Monoclinic BaCr2Sb2O7 from first principles

The starting structure is that of BaSb2Al2O7 (R32), with Al replaced by Cr.

VASP relaxed the atoms and the lattice in PBE+U, with PBE PAW potentials (O, Cr_pv, Sb, Ba_sv_GW), a 520 eV cutoff, Gaussian smearing of 0.05 eV, U = 3.7 eV on Cr d and 4×4×3 k-points along the computed cell's own vectors. r2SCAN was run once at that geometry, with no U, from the same starting spins. Its potential for Cr has the 3p shell in the core. The spins are collinear and spin–orbit coupling is left out, so no moment has an orbital part. An atom's moment is the part within a sphere round it, so the atoms' moments needn't add up to the cell's. In a test, such moments on V to Ni lay typically 0.2 to 0.4 μB from measured ordered moments. In a test, a search of spin orders like the one below ended with antiparallel spins for three in four known antiferromagnets, and with parallel ones for seven in eight ferromagnets.

Computing times, on virtual CPUs of a shared Intel Xeon server
Method | k-points | Work | Runs | Total CPU time
PBE+U (VASP) | 4×4×3 | 1 cell of 24 atoms, relaxed | 22 | 24 h
r2SCAN (VASP) | 4×4×3 | 1 cell of 24 atoms, fixed geometry | 1 | 1.7 h
A total includes any relaxation, mostly from another method's geometry, and further runs for band edges, spin states, other properties or references, whose cells and meshes can differ.

A machine-learned potential finds that the relaxed structure, once disturbed, distorts and gains about 22 meV per atom or more. The PBE+U formation energy is against the pure elements, each relaxed by the same method but with no U on Cr. It includes the fitted corrections of Wang et al. (2021) that the Materials Project uses: −0.687 eV for each O and −1.999 eV for each Cr. In a test on known compounds, such values lay typically 0.05 eV per atom from measured enthalpies, and over 0.18 in one case of ten. It doesn't show whether the crystal is stable against other compounds.

The crystal is monoclinic (C2). Its 24-atom cell in JSON:
{"lattice_angstrom": [[-2.9732, -5.1497, 0.0], [0.2561, 3.2853, -8.1139], [8.098, -4.6754, -0.1598]], "species": ["O", "O", "O", "O", "O", "O", "O", "O", "O", "O", "O", "O", "O", "O", "Cr", "Cr", "Cr", "Cr", "Sb", "Sb", "Sb", "Sb", "Ba", "Ba"], "fractional": [[0.7742, 0.278, 0.7279], [0.3369, 0.297, 0.5333], [0.3773, 0.2994, 0.9268], [0.5779, 0.7006, 0.5732], [0.5399, 0.703, 0.9667], [0.9122, 0.0, 0.0], [0.9962, 0.722, 0.7721], [0.2742, 0.278, 0.2279], [0.8369, 0.297, 0.0333], [0.8773, 0.2994, 0.4268], [0.0779, 0.7006, 0.0732], [0.0399, 0.703, 0.4667], [0.4122, 0.0, 0.5], [0.4962, 0.722, 0.2721], [0.6053, 0.2202, 0.5432], [0.8851, 0.7798, 0.9568], [0.1053, 0.2202, 0.0432], [0.3851, 0.7798, 0.4568], [0.9228, 0.8375, 0.6175], [0.5853, 0.1625, 0.8825], [0.4228, 0.8375, 0.1175], [0.0853, 0.1625, 0.3825], [0.2369, 0.5, 0.75], [0.7369, 0.5, 0.25]]}

Spin moments in μB, in the same order of atoms:
PBE+U: −0.02 −0.01 0.01 0.01 −0.01 0.00 −0.02 0.02 0.01 −0.01 −0.01 0.01 0.00 0.02 2.85 2.85 −2.85 −2.85 −0.01 −0.01 0.01 0.01 0.00 0.00
r2SCAN: 0.00 0.00 −0.01 −0.01 0.00 0.00 0.00 0.00 0.00 0.01 0.01 0.00 0.00 0.00 2.71 2.71 −2.71 −2.71 −0.02 −0.02 0.02 0.02 0.00 0.00

Net spin moment of the 24-atom cell: PBE+U gives 0.00 μB, r2SCAN gives 0.00 μB
Formation energy: PBE+U gives −2.081 eV/atom
Volume: PBE+U gives 18.85 Å³ per atom

In PBE+U the state given has antiparallel spins that cancel, and a gap at the computed k-points. Its spins started with sizes of 4 μB on Cr. The cell was doubled to hold this order. The crystal was first relaxed from a start with parallel spins, and two other patterns of signs were then tried at that geometry. The lower lay 83 meV per atom of Cr below the first state, so it was relaxed in its turn and is the one given. The first had parallel spins, with a net moment of 12.00 μB for this cell. An order that wasn't tried may lie lower. The relaxation kept the symmetry of the atoms and their starting spins. Any distortions of under 0.02 Å were then averaged out. The crystal started in the space group R32 and ended in C2. That change may belong to this one state at 0 K, and need not be seen in a sample.